Relaxed structures: Pb4SSe3

A uniaxial stress strained Pb4SSe3 along [11-20]. Positive strain is tensile. Indices refer to the conventional cell of the ordered crystal (R-3m). On the cubic axes of the simpler crystal in which S and Se aren't told apart, [11-20] is of the type <110>. The atoms and the rest of the lattice relaxed, so that the only stress is the imposed one.

Pb4SSe3 (R-3m), -1% uniaxial strain along [11-20], relaxed in PBEsol (VASP):
{"group": "C2/m", "cell": {"a": 7.429, "b": 4.237, "c": 14.263, "beta": 100.31}, "sites": [["Pb", "4i", 0.1244, 0.5, 0.8727], ["Pb", "4i", 0.127, 0, 0.3822], ["S", "2d", 0, 0.5, 0.5], ["Se", "2a", 0, 0, 0], ["Se", "4i", 0.2486, 0, 0.7454]]}

Pb4SSe3 (R-3m), +1% uniaxial strain along [11-20], relaxed in PBEsol (VASP):
{"group": "C2/m", "cell": {"a": 7.395, "b": 4.322, "c": 14.12, "beta": 99.75}, "sites": [["Pb", "4i", 0.1241, 0.5, 0.8727], ["Pb", "4i", 0.1279, 0, 0.3823], ["S", "2d", 0, 0.5, 0.5], ["Se", "2a", 0, 0, 0], ["Se", "4i", 0.2483, 0, 0.7454]]}

Pb4SSe3 (R-3m), +2% uniaxial strain along [11-20], relaxed in PBEsol (VASP):
{"group": "C2/m", "cell": {"a": 7.377, "b": 4.365, "c": 14.05, "beta": 99.47}, "sites": [["Pb", "4i", 0.1239, 0.5, 0.8726], ["Pb", "4i", 0.1283, 0, 0.3823], ["S", "2d", 0, 0.5, 0.5], ["Se", "2a", 0, 0, 0], ["Se", "4i", 0.2482, 0, 0.7453]]}

Pb4SSe3 (R-3m), +2% uniaxial strain along [11-20], other dimensions held, relaxed in PBEsol (VASP):
{"group": "C2/m", "cell": {"a": 7.412, "b": 4.365, "c": 14.185, "beta": 100.03}, "sites": [["Pb", "4i", 0.124, 0.5, 0.8727], ["Pb", "4i", 0.1282, 0, 0.3822], ["S", "2d", 0, 0.5, 0.5], ["Se", "2a", 0, 0, 0], ["Se", "4i", 0.2482, 0, 0.7454]]}
